Eu3Al2As4 (C2/c)

The starting structure is Materials Project mp-1189098.

Method
VASP relaxed the atoms and the lattice in PBE+U, with PBE PAW potentials (Al, As, Eu), a 520 eV cutoff, Gaussian smearing of 0.1 eV, U = 6 eV on Eu f and 3×3×4 k-points along the computed cell's own vectors. The spins are collinear and spin–orbit coupling is left out, so no moment has an orbital part. An atom's moment is the part within a sphere round it, so the atoms' moments needn't add up to the cell's. In a test, a search of spin orders like the one below ended with antiparallel spins for three in four known antiferromagnets, and with parallel ones for seven in eight ferromagnets.

Computing times, on virtual CPUs of a shared Intel Xeon server
Method | k-points | Work | Runs | Total CPU time
PBE+U (VASP) | 3×3×4 | 1 cell of 18 atoms, relaxed | 5 | 19 h
A total includes any relaxation, mostly from another method's geometry, and further runs for band edges, spin states, other properties or references, whose cells and meshes can differ.

The PBE+U formation energy is against the pure elements, each relaxed by the same method, and has no fitted corrections. In a test on known compounds, such values lay typically 0.05 eV per atom from measured enthalpies, and over 0.18 in one case of ten. It doesn't show whether the crystal is stable against other compounds.

Results
Property | Method and value
Net spin moment of the 18-atom cell | PBE+U gives 42.00 μB
Formation energy | PBE+U gives −0.963 eV/atom
Volume | PBE+U gives 26.82 Å³ per atom

In PBE+U the state given has parallel spins, and a gap at the computed k-points. Its spins started with sizes of 7 μB on Eu. The crystal was first relaxed from a start with parallel spins, and two other patterns of signs were then tried at that geometry. The first state is the one given. The nearest other had antiparallel spins that don't cancel, with a net moment of 28.00 μB for this cell, and lay 1 meV per atom of Eu above it. So small a difference leaves the true order open. The relaxation kept the symmetry of the atoms and their starting spins. Any distortions of under 0.02 Å were then averaged out.

Structure
The crystal is monoclinic, C2/c (No. 15), with a = 13.522 Å, b = 10.475 Å, c = 6.817 Å, β = 90.1°. These and the sites are of the conventional cell, and the computed one has 18 atoms.

Element | Site | Position | Spin moment in PBE+U (μB)
Al | 8f | 0.2951, 0.1239, 0.4176 | −0.01
As | 8f | 0.1147, 0.1744, 0.4751 | −0.04
As | 8f | 0.3424, 0.0842, 0.0707 | −0.04
Eu | 8f | 0.3776, 0.3717, 0.0359 | 6.74
Eu | 4e | 0, 0.4017, 1/4 | 6.73